Relaxed structures: PdCrO2

Biaxial strain was applied to PdCrO2 in the (001) plane. Positive strain is tensile. Indices refer to the conventional cell of the ordered crystal (C2/m). The atoms and the rest of the lattice relaxed, so that the only stress is the imposed one.

PdCrO2 (C2/m), spin-polarized, relaxed in PBEsol (VASP):
{"group": "C2/m", "cell": {"a": 4.858, "b": 2.928, "c": 6.262, "beta": 104.22}, "sites": [["Cr", "2d", 0, 0.5, 0.5], ["O", "4i", 0.1052, 0, 0.3292], ["Pd", "2a", 0, 0, 0]]}

PdCrO2 (C2/m), -1% biaxial strain in the (001) plane, spin-polarized, relaxed in PBEsol (VASP):
{"group": "C2/m", "cell": {"a": 4.809, "b": 2.899, "c": 6.291, "beta": 103.97}, "sites": [["Cr", "2d", 0, 0.5, 0.5], ["O", "4i", 0.1045, 0, 0.3275], ["Pd", "2a", 0, 0, 0]]}

PdCrO2 (C2/m), +1% biaxial strain in the (001) plane, spin-polarized, relaxed in PBEsol (VASP):
{"group": "C2/m", "cell": {"a": 4.906, "b": 2.958, "c": 6.233, "beta": 104.49}, "sites": [["Cr", "2d", 0, 0.5, 0.5], ["O", "4i", 0.1058, 0, 0.3308], ["Pd", "2a", 0, 0, 0]]}

PdCrO2 (C2/m), +2% biaxial strain in the (001) plane, spin-polarized, relaxed in PBEsol (VASP):
{"group": "C2/m", "cell": {"a": 4.955, "b": 2.987, "c": 6.205, "beta": 104.76}, "sites": [["Cr", "2d", 0, 0.5, 0.5], ["O", "4i", 0.1065, 0, 0.3325], ["Pd", "2a", 0, 0, 0]]}

PdCrO2 (C2/m), +2% biaxial strain in the (001) plane, other dimensions held, spin-polarized, relaxed in PBEsol (VASP):
{"group": "C2/m", "cell": {"a": 4.955, "b": 2.987, "c": 6.27, "beta": 104.5}, "sites": [["Cr", "2d", 0, 0.5, 0.5], ["O", "4i", 0.1067, 0, 0.3319], ["Pd", "2a", 0, 0, 0]]}
